Computed properties of K2SCl6 (Fm-3m)

The starting structure is a calculated one from the Alexandria database (agm002183093).

How was it computed?
VASP relaxed the cell in HSE06, with PBE PAW potentials (S, Cl, K_sv), a 520 eV cutoff, Gaussian smearing of 0.02 eV, 25% exact exchange screened at 0.2 1/Å, and energies, forces and stresses corrected to twice the k-points along each axis by r2SCAN's change. A copy was also relaxed with r2SCAN (VASP) and the machine-learned potential PET-MAD-S 1.6.

Computing times, on virtual CPUs of a shared Intel Xeon server
Method | k-points | One run
HSE06 (VASP) | 3×3×3 | not given
r2SCAN (VASP) | 5×5×5 | not given
rSCAN (Quantum ESPRESSO) | 5×5×5 | 4.9 min on 2 CPUs
HLE17 (VASP) | 5×5×5 | not given
B3PW91 (PySCF) | 3×3×3 | not given
PET-MAD-S 1.6 | n/a | under 1 s on 1 CPU
One run is the wall time to compute the 9-atom cell from scratch, at fixed geometry with those k-points, plus any analysis of its bands, orbitals and charges, which differs between methods. Semilocal runs correct the energies, forces and stresses of HSE06 (VASP) for a coarse k-mesh, and a single run's time leaves them out.

The formation energy's elemental references include the S8 molecule. The HSE06 k-mesh is coarse, which can put its gap about 0.05 eV off.

Where are the atoms?
The crystal is cubic (Fm-3m). Its primitive cell in POSCAR format:
K2SCl6
1.0
0 4.9285 4.9285
4.9285 0 4.9285
4.9285 4.9285 0
S Cl K
1 6 2
Direct
0 0 0
0.7668 0.2332 0.2332
0.2332 0.7668 0.7668
0.2332 0.7668 0.2332
0.7668 0.2332 0.7668
0.2332 0.2332 0.7668
0.7668 0.7668 0.2332
0.25 0.25 0.25
0.75 0.75 0.75

S has 6 Cl at 2.30 Å.

What does the calculation predict?
Property | HSE06 | r2SCAN | PET-MAD-S 1.6
Band gap (eV) | 2.92 | 2.18 | n/a
Formation energy (eV/atom) | −0.962 | −1.151 | −1.198
Volume per atom (Å³) | 26.60 | 25.60 | 25.52
Bulk modulus (GPa) | n/a | n/a | 17
Harmonic-mean electron mass (m_e) | n/a | 0.507 | n/a
Harmonic-mean hole mass (m_e) | n/a | 1.93 | n/a

In HSE06 the gap is indirect. HLE17 in the program VASP disagrees on the harmonic-mean electron mass, giving 0.800 m_e.

What is known of its stability?
At 0 K, PBEsol in the program Quantum ESPRESSO finds no imaginary vibration at the zone centre.